Relaxed structures: InSn

Hydrostatic pressure was applied to InSn. The atoms and the lattice relaxed at each pressure.

InSn (Cmme), relaxed in PBE:
{"group": "Cmme", "cell": {"a": 4.573, "b": 4.631, "c": 10.558}, "sites": [["In", "4g", 0, 0.25, 0.8737], ["Sn", "4g", 0, 0.25, 0.3778]]}

InSn (Cmme), at 0.5 GPa, relaxed in PBE:
{"group": "Cmme", "cell": {"a": 4.578, "b": 4.588, "c": 10.511}, "sites": [["In", "4g", 0, 0.25, 0.8741], ["Sn", "4g", 0, 0.25, 0.3771]]}

InSn (started in Cmme), at 1 GPa, relaxed in PBE:
{"group": "P4/nmm", "origin": 2, "cell": {"a": 3.228, "c": 10.469}, "sites": [["In", "2c", 0.25, 0.25, 0.1255], ["Sn", "2c", 0.25, 0.25, 0.6234]]}

InSn (Cmme), at 1.5 GPa, relaxed in PBE:
{"group": "Cmme", "cell": {"a": 4.548, "b": 4.55, "c": 10.427}, "sites": [["In", "4g", 0, 0.25, 0.8749], ["Sn", "4g", 0, 0.25, 0.3762]]}
